HfTi3C2N2 (R3m)

The starting structure is that of TiN (Fm-3m), with 1/4 of the Ti replaced by Hf and 1/2 of the N replaced by C in one ordered arrangement.

We optimised the atoms and lattice with plane-wave r2SCAN in our DFT code, keeping the symmetry. We then ran the hybrid HSE12 (our DFT code) on the result. For comparison we relaxed it with PBEsol (our DFT code) and the machine-learned potential MACE-MPA-0.

Computing times, on virtual CPUs of a shared AMD EPYC server
Method | k-points | One run
r2SCAN (our DFT code) | 14×14×14 | 2.7 min on 2 CPUs
r2SCAN (VASP) | 14×14×14 | not given
PBEsol (our DFT code) | 14×14×14 | 2.2 min on 1 CPU
r2SCAN+SOC (our DFT code) | 14×14×14 | 3.2 min on 2 CPUs
TM (VASP) | 14×14×14 | not given
HSE06 (our DFT code) | 13×13×13 | 2 min on 16 CPUs
HSE12 (our DFT code) | 13×13×13 | 78 s on 16 CPUs
MACE-MPA-0 | n/a | under 1 s on 1 CPU
One run is the wall time to compute the 8-atom cell from scratch, at fixed geometry with those k-points, plus any analysis of its bands, orbitals and charges, which differs between methods.

The formation energy's elemental references include diamond-cubic C. HSE12 tends to make a metal's bands too wide and its moments too large, so a GGA is often nearer to measurement. HSE12 is a refit of the screened hybrid HSE06, with more exact exchange. The density of states is a broadened average over interpolated bands, and can be 20% or more from the value at the Fermi level itself.

data_HfTi3C2N2
_symmetry_space_group_name_H-M 'R3m'
_symmetry_Int_Tables_number 160
_cell_length_a 3.094
_cell_length_b 3.094
_cell_length_c 30.122
_cell_angle_alpha 90
_cell_angle_beta 90
_cell_angle_gamma 120
loop_
_atom_site_label
_atom_site_fract_x
_atom_site_fract_y
_atom_site_fract_z
C1 0 0 0.3729
C2 0 0 0.6229
N1 0 0 0.129
N2 0 0 0.8747
Ti1 0 0 0.9976
Ti2 0 0 0.5031
Ti3 0 0 0.2503
Hf1 0 0 0.7496

Property | r2SCAN | PBEsol | MACE-MPA-0 | HSE12
Formation energy (eV/atom) | −1.495 | −1.417 | −1.356 | n/a
Volume per atom (Å³) | 10.40 | 10.18 | 10.51 | n/a
Bulk modulus (GPa) | n/a | 273 | 275 | n/a
Density of states at E_F (states/eV per atom) | 0.32 | 0.32 | n/a | 0.23
Shear modulus (GPa) | n/a | 196 | 187 | n/a
Debye temperature from elasticity (K) | n/a | 770 | 756 | n/a
Highest phonon at Γ (cm⁻¹) | n/a | 701 | 670 | n/a

It has no band gap in r2SCAN, and the states at the Fermi level are mainly Ti d. It has none in HSE06 or HSE12 either.

At 0 K, PBEsol finds no imaginary vibration at the zone centre.